Relaxed structures: Pb2SbTaO6

In Pb2SbTaO6, every Sb atom was replaced by P, As or Bi. Each began in the structure of Pb2SbTaO6, and the atoms and the lattice relaxed within its symmetry.

Pb2PTaO6 (Amm2), unstable to distortion according to a learned potential, relaxed in PBEsol (GPAW) (doubtful):
{"group": "Amm2", "cell": {"a": 8.117, "b": 5.795, "c": 5.854}, "sites": [["O", "4c", 0.2358, 0, 0.5715], ["O", "4d", 0, 0.2467, 0.8011], ["O", "4e", 0.5, 0.2109, 0.7278], ["P", "2b", 0.5, 0, 0.5485], ["Pb", "4c", 0.2761, 0, 0.9777], ["Ta", "2a", 0, 0, 0.5092]]}

Pb2BiTaO6 (Amm2), unstable to distortion according to a learned potential, relaxed in PBEsol (GPAW):
{"group": "Amm2", "cell": {"a": 8.059, "b": 6.339, "c": 6.495}, "sites": [["Bi", "2b", 0.5, 0, 0.497], ["O", "4c", 0.2209, 0, 0.5847], ["O", "4d", 0, 0.2325, 0.3037], ["O", "4e", 0.5, 0.2056, 0.8037], ["Pb", "4c", 0.2686, 0, 0.9289], ["Ta", "2a", 0, 0, 0.475]]}

Pb2AsTaO6 (Amm2), held on the lattice of Pb2SbTaO6, relaxed in PBEsol (GPAW):
{"group": "Amm2", "cell": {"a": 8.121, "b": 6.21, "c": 6.089}, "sites": [["As", "2b", 0.5, 0, 0.5123], ["O", "4c", 0.2292, 0, 0.5643], ["O", "4d", 0, 0.2378, 0.2836], ["O", "4e", 0.5, 0.2282, 0.3317], ["Pb", "4c", 0.2754, 0, 0.9354], ["Ta", "2a", 0, 0, 0.4718]]}
